Relaxed structures: Ga2B2N3P

In Ga2B2N3P, every Ga atom was replaced by Al or In. Each began in the structure of Ga2B2N3P, and the atoms and the lattice relaxed within its symmetry.

Ga2B2N3P (P3m1), unstable to distortion according to a learned potential, relaxed in PBEsol (VASP):
{"group": "P3m1", "cell": {"a": 3.044, "c": 10.101}, "sites": [["B", "1c", "2/3", "1/3", 0.4705], ["B", "1c", "2/3", "1/3", 0.9992], ["Ga", "1b", "1/3", "2/3", 0.2421], ["Ga", "1b", "1/3", "2/3", 0.7761], ["N", "1b", "1/3", "2/3", 0.0505], ["N", "1c", "2/3", "1/3", 0.3159], ["N", "1c", "2/3", "1/3", 0.8502], ["P", "1b", "1/3", "2/3", 0.5456]]}

Al2B2N3P (P3m1), unstable to distortion according to a learned potential, relaxed in PBEsol (VASP):
{"group": "P3m1", "cell": {"a": 3.022, "c": 9.923}, "sites": [["Al", "1b", "1/3", "2/3", 0.2442], ["Al", "1b", "1/3", "2/3", 0.7853], ["B", "1c", "2/3", "1/3", 0.0006], ["B", "1c", "2/3", "1/3", 0.4667], ["N", "1b", "1/3", "2/3", 0.052], ["N", "1c", "2/3", "1/3", 0.3079], ["N", "1c", "2/3", "1/3", 0.8479], ["P", "1b", "1/3", "2/3", 0.5455]]}

In2B2N3P (P3m1), unstable to distortion according to a learned potential, relaxed in PBEsol (VASP):
{"group": "P3m1", "cell": {"a": 3.22, "c": 10.806}, "sites": [["B", "1c", "2/3", "1/3", 0.4723], ["B", "1c", "2/3", "1/3", 0.9944], ["In", "1b", "1/3", "2/3", 0.2397], ["In", "1b", "1/3", "2/3", 0.7701], ["N", "1b", "1/3", "2/3", 0.0435], ["N", "1c", "2/3", "1/3", 0.3312], ["N", "1c", "2/3", "1/3", 0.8598], ["P", "1b", "1/3", "2/3", 0.539]]}

Al2B2N3P (P3m1), held on the lattice of Ga2B2N3P, relaxed in PBEsol (VASP):
{"group": "P3m1", "cell": {"a": 3.044, "c": 10.101}, "sites": [["Al", "1b", "1/3", "2/3", 0.2441], ["Al", "1b", "1/3", "2/3", 0.7854], ["B", "1c", "2/3", "1/3", 0.0002], ["B", "1c", "2/3", "1/3", 0.466], ["N", "1b", "1/3", "2/3", 0.0525], ["N", "1c", "2/3", "1/3", 0.3084], ["N", "1c", "2/3", "1/3", 0.8488], ["P", "1b", "1/3", "2/3", 0.5444]]}
